Relaxed structures: NiCdO4

Hydrostatic pressure was applied to NiCdO4. The atoms and the lattice relaxed at each pressure.

NiCdO4 (Imma), at 3 GPa, relaxed in PBEsol (VASP):
{"group": "Imma", "cell": {"a": 5.148, "b": 6.489, "c": 9.624}, "sites": [["Cd", "4a", 0, 0, 0], ["Ni", "4c", 0.25, 0.25, 0.25], ["O", "8h", 0, 0.0573, 0.212], ["O", "8i", 0.1388, 0.25, 0.4362]]}

NiCdO4 (Imma), at 6 GPa, relaxed in PBEsol (VASP):
{"group": "Imma", "cell": {"a": 5.132, "b": 6.079, "c": 9.655}, "sites": [["Cd", "4a", 0, 0, 0], ["Ni", "4c", 0.25, 0.25, 0.25], ["O", "8h", 0, 0.0438, 0.213], ["O", "8i", 0.1389, 0.25, 0.435]]}

NiCdO4 (Imma), at 9 GPa, relaxed in PBEsol (VASP):
{"group": "Imma", "cell": {"a": 5.12, "b": 5.824, "c": 9.625}, "sites": [["Cd", "4a", 0, 0, 0], ["Ni", "4c", 0.25, 0.25, 0.25], ["O", "8h", 0, 0.0341, 0.2143], ["O", "8i", 0.1388, 0.25, 0.4351]]}
